Relaxed structures: WIr3

In WIr3, every Ir atom was replaced by Ni, Rh or Pt. Each began in the structure of WIr3, and the atoms and the lattice relaxed within its symmetry.

WIr3 (P63/mmc), relaxed in AM05 (VASP):
{"group": "P6_3/mmc", "cell": {"a": 5.479, "c": 4.377}, "sites": [["Ir", "6h", 0.1663, 0.3325, 0.75], ["W", "2c", "1/3", "2/3", 0.25]]}

WIr3 (P63/mmc), relaxed in r2SCAN-L (VASP):
{"group": "P6_3/mmc", "cell": {"a": 5.546, "c": 4.427}, "sites": [["Ir", "6h", 0.1665, 0.333, 0.75], ["W", "2c", "1/3", "2/3", 0.25]]}

WIr3 (P63/mmc), relaxed in optB88-vdW (SIESTA):
{"group": "P6_3/mmc", "cell": {"a": 5.553, "c": 4.437}, "sites": [["Ir", "6h", 0.1669, 0.3337, 0.75], ["W", "2c", "1/3", "2/3", 0.25]]}

WNi3 (P63/mmc), relaxed in AM05 (VASP):
{"group": "P6_3/mmc", "cell": {"a": 5.019, "c": 4.211}, "sites": [["Ni", "6h", 0.1673, 0.3347, 0.75], ["W", "2c", "1/3", "2/3", 0.25]]}

WNi3 (P63/mmc), relaxed in r2SCAN+rVV10 (our DFT code):
{"group": "P6_3/mmc", "cell": {"a": 5.021, "c": 4.22}, "sites": [["Ni", "6h", 0.1671, 0.3343, 0.75], ["W", "2c", "1/3", "2/3", 0.25]]}

WNi3 (P63/mmc), relaxed in r2SCAN-L (VASP):
{"group": "P6_3/mmc", "cell": {"a": 5.07, "c": 4.26}, "sites": [["Ni", "6h", 0.1673, 0.3347, 0.75], ["W", "2c", "1/3", "2/3", 0.25]]}

WNi3 (P63/mmc), relaxed in HISS (our DFT code):
{"group": "P6_3/mmc", "cell": {"a": 4.993, "c": 4.22}, "sites": [["Ni", "6h", 0.1688, 0.3377, 0.75], ["W", "2c", "1/3", "2/3", 0.25]]}

WNi3 (P63/mmc), relaxed in HSE06 (our DFT code):
{"group": "P6_3/mmc", "cell": {"a": 5.02, "c": 4.238}, "sites": [["Ni", "6h", 0.1689, 0.3379, 0.75], ["W", "2c", "1/3", "2/3", 0.25]]}

WNi3 (P63/mmc), relaxed in optB88-vdW (SIESTA):
{"group": "P6_3/mmc", "cell": {"a": 5.081, "c": 4.269}, "sites": [["Ni", "6h", 0.1673, 0.3346, 0.75], ["W", "2c", "1/3", "2/3", 0.25]]}

WRh3 (P63/mmc), relaxed in AM05 (VASP):
{"group": "P6_3/mmc", "cell": {"a": 5.429, "c": 4.32}, "sites": [["Rh", "6h", 0.1666, 0.3332, 0.75], ["W", "2c", "1/3", "2/3", 0.25]]}

WPt3 (P63/mmc), relaxed in AM05 (VASP):
{"group": "P6_3/mmc", "cell": {"a": 5.493, "c": 4.581}, "sites": [["Pt", "6h", 0.1716, 0.3432, 0.75], ["W", "2c", "1/3", "2/3", 0.25]]}

WPt3 (P63/mmc), relaxed in r2SCAN+rVV10 (our DFT code):
{"group": "P6_3/mmc", "cell": {"a": 5.508, "c": 4.606}, "sites": [["Pt", "6h", 0.1716, 0.3432, 0.75], ["W", "2c", "1/3", "2/3", 0.25]]}

WPt3 (P63/mmc), relaxed in HISS (our DFT code):
{"group": "P6_3/mmc", "cell": {"a": 5.484, "c": 4.597}, "sites": [["Pt", "6h", 0.172, 0.344, 0.75], ["W", "2c", "1/3", "2/3", 0.25]]}

WPt3 (P63/mmc), relaxed in HSE06 (our DFT code):
{"group": "P6_3/mmc", "cell": {"a": 5.505, "c": 4.608}, "sites": [["Pt", "6h", 0.172, 0.344, 0.75], ["W", "2c", "1/3", "2/3", 0.25]]}

WNi3 (P63/mmc), held on the lattice of WIr3, relaxed in r2SCAN (our DFT code):
{"group": "P6_3/mmc", "cell": {"a": 5.508, "c": 4.398}, "sites": [["Ni", "6h", 0.179, 0.358, 0.75], ["W", "2c", "1/3", "2/3", 0.25]]}

WNi3 (P63/mmc), held on the lattice of WIr3, relaxed in PBEsol (our DFT code):
{"group": "P6_3/mmc", "cell": {"a": 5.488, "c": 4.383}, "sites": [["Ni", "6h", 0.1786, 0.3571, 0.75], ["W", "2c", "1/3", "2/3", 0.25]]}

WNi3 (P63/mmc), held on the lattice of WIr3, relaxed in AM05 (VASP):
{"group": "P6_3/mmc", "cell": {"a": 5.479, "c": 4.377}, "sites": [["Ni", "6h", 0.1783, 0.3567, 0.75], ["W", "2c", "1/3", "2/3", 0.25]]}

WNi3 (P63/mmc), held on the lattice of WIr3, relaxed in r2SCAN+rVV10 (our DFT code):
{"group": "P6_3/mmc", "cell": {"a": 5.492, "c": 4.387}, "sites": [["Ni", "6h", 0.1784, 0.3567, 0.75], ["W", "2c", "1/3", "2/3", 0.25]]}

WNi3 (P63/mmc), held on the lattice of WIr3, relaxed in HISS (our DFT code):
{"group": "P6_3/mmc", "cell": {"a": 5.459, "c": 4.363}, "sites": [["Ni", "6h", 0.1797, 0.3593, 0.75], ["W", "2c", "1/3", "2/3", 0.25]]}

WNi3 (P63/mmc), held on the lattice of WIr3, relaxed in HSE06 (our DFT code):
{"group": "P6_3/mmc", "cell": {"a": 5.482, "c": 4.378}, "sites": [["Ni", "6h", 0.1798, 0.3595, 0.75], ["W", "2c", "1/3", "2/3", 0.25]]}
